Relaxed structures: MnGa4

Biaxial strain was applied to MnGa4 in the (001) plane. Positive strain is tensile. The atoms and the rest of the lattice relaxed, so that the only stress is the imposed one.

MnGa4 (Im-3m), +1.2% biaxial strain in the (001) plane, spin-polarized, relaxed in PBEsol (VASP):
{"group": "I4/mmm", "cell": {"a": 5.585, "c": 5.475}, "sites": [["Ga", "8f", 0.25, 0.25, 0.25], ["Mn", "2a", 0, 0, 0]]}

MnGa4 (Im-3m), +2.4% biaxial strain in the (001) plane, spin-polarized, relaxed in PBEsol (VASP):
{"group": "I4/mmm", "cell": {"a": 5.651, "c": 5.438}, "sites": [["Ga", "8f", 0.25, 0.25, 0.25], ["Mn", "2a", 0, 0, 0]]}

MnGa4 (Im-3m), +3.6% biaxial strain in the (001) plane, spin-polarized, relaxed in PBEsol (VASP):
{"group": "I4/mmm", "cell": {"a": 5.717, "c": 5.406}, "sites": [["Ga", "8f", 0.25, 0.25, 0.25], ["Mn", "2a", 0, 0, 0]]}

MnGa4 (Im-3m), +3.6% biaxial strain in the (001) plane, other dimensions held, spin-polarized, relaxed in PBEsol (VASP):
{"group": "I4/mmm", "cell": {"a": 5.717, "c": 5.518}, "sites": [["Ga", "8f", 0.25, 0.25, 0.25], ["Mn", "2a", 0, 0, 0]]}
